Relaxed structures: Al4HfZr2C6

One point defect at a time was put into Al4HfZr2C6: C vacancy (site 1 of 6); C vacancy (site 4 of 6); Hf vacancy. The perfect cell has 52 atoms. Its lattice was held, and the atoms relaxed.

Al4HfZr2C6 (R3m), relaxed in r2SCAN:
{"group": "R3m", "cell": {"a": 3.331, "c": 49.09}, "sites": [["Al", "3a", 0, 0, 0.2683], ["Al", "3a", 0, 0, 0.3519], ["Al", "3a", 0, 0, 0.6478], ["Al", "3a", 0, 0, 0.7314], ["C", "3a", 0, 0, 0.1951], ["C", "3a", 0, 0, 0.3077], ["C", "3a", 0, 0, 0.4164], ["C", "3a", 0, 0, 0.5831], ["C", "3a", 0, 0, 0.6919], ["C", "3a", 0, 0, 0.8058], ["Hf", "3a", 0, 0, 0.8885], ["Zr", "3a", 0, 0, 0.1116], ["Zr", "3a", 0, 0, 0.5003]]}

Al4HfZr2C6 (R3m), relaxed in PBEsol:
{"group": "R3m", "cell": {"a": 3.317, "c": 48.847}, "sites": [["Al", "3a", 0, 0, 0.2679], ["Al", "3a", 0, 0, 0.3522], ["Al", "3a", 0, 0, 0.6476], ["Al", "3a", 0, 0, 0.7319], ["C", "3a", 0, 0, 0.1948], ["C", "3a", 0, 0, 0.3076], ["C", "3a", 0, 0, 0.4169], ["C", "3a", 0, 0, 0.5827], ["C", "3a", 0, 0, 0.6921], ["C", "3a", 0, 0, 0.8059], ["Hf", "3a", 0, 0, 0.8881], ["Zr", "3a", 0, 0, 0.112], ["Zr", "3a", 0, 0, 0.5003]]}

A neutral C vacancy (site 1 of 6) in Al4HfZr2C6 (R3m), 52-atom cell, relaxed in r2SCAN:
{"group": "R3m", "cell": {"a": 6.661, "c": 49.09}, "sites": [["Al", "3a", 0, 0, 0.1395], ["Al", "3a", 0, 0, 0.2326], ["Al", "3a", 0, 0, 0.7682], ["Al", "3a", 0, 0, 0.8518], ["Al", "9b", 0.1674, 0.3348, 0.5652], ["Al", "9b", 0.1689, 0.3378, 0.4806], ["Al", "9b", 0.1704, 0.3408, 0.1844], ["Al", "9b", 0.1708, 0.3415, 0.1014], ["C", "3a", 0, 0, 0.0862], ["C", "3a", 0, 0, 0.306], ["C", "3a", 0, 0, 0.6959], ["C", "3a", 0, 0, 0.8077], ["C", "3a", 0, 0, 0.9162], ["C", "9b", 0.0005, 0.5002, 0.8087], ["C", "9b", 0.0009, 0.5004, 0.0842], ["C", "9b", 0.001, 0.5005, 0.3057], ["C", "9b", 0.001, 0.5005, 0.6957], ["C", "9b", 0.0018, 0.5009, 0.9154], ["C", "9b", 0.1679, 0.3357, 0.5253], ["Hf", "3a", 0, 0, 0.3878], ["Hf", "9b", 0.001, 0.5005, 0.3884], ["Zr", "3a", 0, 0, 0.0007], ["Zr", "3a", 0, 0, 0.6121], ["Zr", "9b", 0.001, 0.5005, 0.6123], ["Zr", "9b", 0.1667, 0.3335, 0.3338]]}

A neutral C vacancy (site 1 of 6) in Al4HfZr2C6 (R3m), 52-atom cell, relaxed in PBEsol:
{"group": "R3m", "cell": {"a": 6.634, "c": 48.847}, "sites": [["Al", "3a", 0, 0, 0.1391], ["Al", "3a", 0, 0, 0.233], ["Al", "3a", 0, 0, 0.7678], ["Al", "3a", 0, 0, 0.8521], ["Al", "9b", 0.1674, 0.3347, 0.5656], ["Al", "9b", 0.1687, 0.3374, 0.1847], ["Al", "9b", 0.1687, 0.3375, 0.4805], ["Al", "9b", 0.171, 0.342, 0.101], ["C", "3a", 0, 0, 0.0857], ["C", "3a", 0, 0, 0.3061], ["C", "3a", 0, 0, 0.6956], ["C", "3a", 0, 0, 0.8076], ["C", "3a", 0, 0, 0.9168], ["C", "9b", 0.0004, 0.5002, 0.8085], ["C", "9b", 0.0007, 0.5004, 0.0836], ["C", "9b", 0.0009, 0.5005, 0.3059], ["C", "9b", 0.0009, 0.5005, 0.6954], ["C", "9b", 0.0019, 0.5009, 0.9159], ["C", "9b", 0.1677, 0.3354, 0.5255], ["Hf", "3a", 0, 0, 0.3875], ["Hf", "9b", 0.0008, 0.5004, 0.3881], ["Zr", "3a", 0, 0, 0.0007], ["Zr", "3a", 0, 0, 0.6123], ["Zr", "9b", 0.0009, 0.5005, 0.6126], ["Zr", "9b", 0.1668, 0.3336, 0.3338]]}

A neutral C vacancy (site 4 of 6) in Al4HfZr2C6 (R3m), 52-atom cell, relaxed in r2SCAN:
{"group": "R3m", "cell": {"a": 6.661, "c": 49.09}, "sites": [["Al", "3a", 0, 0, 0.2685], ["Al", "3a", 0, 0, 0.3522], ["Al", "3a", 0, 0, 0.648], ["Al", "3a", 0, 0, 0.7313], ["Al", "9b", 0, 0.5, 0.3522], ["Al", "9b", 0.0014, 0.5007, 0.7314], ["Al", "9b", 0.1671, 0.3342, 0.9815], ["Al", "9b", 0.17, 0.34, 0.6019], ["C", "3a", 0, 0, 0.3078], ["C", "3a", 0, 0, 0.4164], ["C", "3a", 0, 0, 0.5823], ["C", "3a", 0, 0, 0.6918], ["C", "3a", 0, 0, 0.8066], ["C", "9b", 0.0001, 0.5, 0.6919], ["C", "9b", 0.0012, 0.5006, 0.4162], ["C", "9b", 0.0021, 0.501, 0.806], ["C", "9b", 0.1667, 0.3335, 0.5286], ["C", "9b", 0.1668, 0.3336, 0.641], ["C", "9b", 0.1687, 0.3374, 0.9161], ["Hf", "3a", 0, 0, 0.8872], ["Hf", "9b", 0.1723, 0.3445, 0.2227], ["Zr", "3a", 0, 0, 0.1121], ["Zr", "3a", 0, 0, 0.5004], ["Zr", "9b", 0.0021, 0.5011, 0.1113], ["Zr", "9b", 0.009, 0.5045, 0.4992]]}

A neutral C vacancy (site 4 of 6) in Al4HfZr2C6 (R3m), 52-atom cell, relaxed in PBEsol:
{"group": "R3m", "cell": {"a": 6.634, "c": 48.847}, "sites": [["Al", "3a", 0, 0, 0.268], ["Al", "3a", 0, 0, 0.3524], ["Al", "3a", 0, 0, 0.6478], ["Al", "3a", 0, 0, 0.7318], ["Al", "9b", 0.0011, 0.5005, 0.732], ["Al", "9b", 0.1667, 0.3333, 0.6858], ["Al", "9b", 0.167, 0.334, 0.9812], ["Al", "9b", 0.1696, 0.3392, 0.6014], ["C", "3a", 0, 0, 0.3076], ["C", "3a", 0, 0, 0.4168], ["C", "3a", 0, 0, 0.582], ["C", "3a", 0, 0, 0.692], ["C", "3a", 0, 0, 0.8067], ["C", "9b", 0.0001, 0.5, 0.6921], ["C", "9b", 0.0012, 0.5006, 0.4167], ["C", "9b", 0.0019, 0.501, 0.8061], ["C", "9b", 0.1667, 0.3334, 0.5284], ["C", "9b", 0.1668, 0.3336, 0.6408], ["C", "9b", 0.1687, 0.3374, 0.9157], ["Hf", "3a", 0, 0, 0.887], ["Hf", "9b", 0.1721, 0.3442, 0.2223], ["Zr", "3a", 0, 0, 0.1124], ["Zr", "3a", 0, 0, 0.5003], ["Zr", "9b", 0.0019, 0.501, 0.1117], ["Zr", "9b", 0.0089, 0.5045, 0.4993]]}

A neutral Hf vacancy in Al4HfZr2C6 (R3m), 52-atom cell, relaxed in r2SCAN:
{"group": "R3m", "cell": {"a": 6.661, "c": 49.09}, "sites": [["Al", "3a", 0, 0, 0.1455], ["Al", "3a", 0, 0, 0.2315], ["Al", "3a", 0, 0, 0.769], ["Al", "3a", 0, 0, 0.8517], ["Al", "9b", 0.0004, 0.5002, 0.2316], ["Al", "9b", 0.0011, 0.5005, 0.1473], ["Al", "9b", 0.0017, 0.5008, 0.8513], ["Al", "9b", 0.1767, 0.3533, 0.0999], ["C", "3a", 0, 0, 0.0826], ["C", "3a", 0, 0, 0.1919], ["C", "3a", 0, 0, 0.3064], ["C", "3a", 0, 0, 0.6955], ["C", "3a", 0, 0, 0.8086], ["C", "3a", 0, 0, 0.9165], ["C", "9b", 0.0008, 0.5004, 0.3059], ["C", "9b", 0.0012, 0.5006, 0.1919], ["C", "9b", 0.0151, 0.5075, 0.6937], ["C", "9b", 0.1667, 0.3334, 0.2501], ["C", "9b", 0.1671, 0.3341, 0.1403], ["C", "9b", 0.173, 0.346, 0.4173], ["Hf", "9b", 0.0013, 0.5006, 0.3898], ["Zr", "3a", 0, 0, 0.0004], ["Zr", "3a", 0, 0, 0.6126], ["Zr", "9b", 0.0048, 0.5024, 0.0022], ["Zr", "9b", 0.1671, 0.3342, 0.9454]]}

A neutral Hf vacancy in Al4HfZr2C6 (R3m), 52-atom cell, relaxed in PBEsol:
{"group": "R3m", "cell": {"a": 6.634, "c": 48.847}, "sites": [["Al", "3a", 0, 0, 0.1451], ["Al", "3a", 0, 0, 0.2321], ["Al", "3a", 0, 0, 0.7685], ["Al", "3a", 0, 0, 0.8519], ["Al", "9b", 0.0005, 0.5002, 0.2321], ["Al", "9b", 0.0011, 0.5005, 0.1471], ["Al", "9b", 0.0018, 0.5009, 0.8515], ["Al", "9b", 0.1764, 0.3528, 0.0993], ["C", "3a", 0, 0, 0.0824], ["C", "3a", 0, 0, 0.1921], ["C", "3a", 0, 0, 0.3067], ["C", "3a", 0, 0, 0.6953], ["C", "3a", 0, 0, 0.8083], ["C", "3a", 0, 0, 0.9171], ["C", "9b", 0.001, 0.5005, 0.3062], ["C", "9b", 0.0013, 0.5006, 0.1921], ["C", "9b", 0.0145, 0.5072, 0.6938], ["C", "9b", 0.1667, 0.3335, 0.2506], ["C", "9b", 0.1671, 0.3342, 0.14], ["C", "9b", 0.1727, 0.3455, 0.4166], ["Hf", "9b", 0.0012, 0.5006, 0.3893], ["Zr", "3a", 0, 0, 0.0004], ["Zr", "3a", 0, 0, 0.6129], ["Zr", "9b", 0.0044, 0.5022, 0.002], ["Zr", "9b", 0.167, 0.3341, 0.9458]]}
